Relaxed structures: Ga2NAs

Films of Ga2NAs with (11-20) faces were cut to different thicknesses. Each has the bulk's composition, and bare surfaces. Indices refer to the conventional cell of the ordered crystal (R3m). The in-plane lattice was held at the bulk's, and all atoms relaxed.

The (11-20) surface of Ga2NAs (R3m), 7.1 Å film, relaxed in PBEsol (Quantum ESPRESSO):
16
Lattice="6.37 -0.0035 0 -2.0053 5.8619 0 0 0 18.3623" pbc="T T F"
As -0.979 5.226 5.866
Ga 5.02 3.002 6.73
Ga 3.096 0.178 7.042
N 3.397 2.066 6.96
Ga 4.188 5.667 8
N 2.317 5.068 8.249
Ga 2.457 2.998 8.346
As 0.145 2.158 8.373
Ga 3.46 0.067 10.016
As -0.858 5.089 9.989
N 3.319 2.137 10.113
Ga 5.191 2.736 10.362
Ga 2.093 3.109 11.32
N 2.395 4.997 11.402
Ga 6.022 0.071 11.633
As 0.024 2.295 12.496
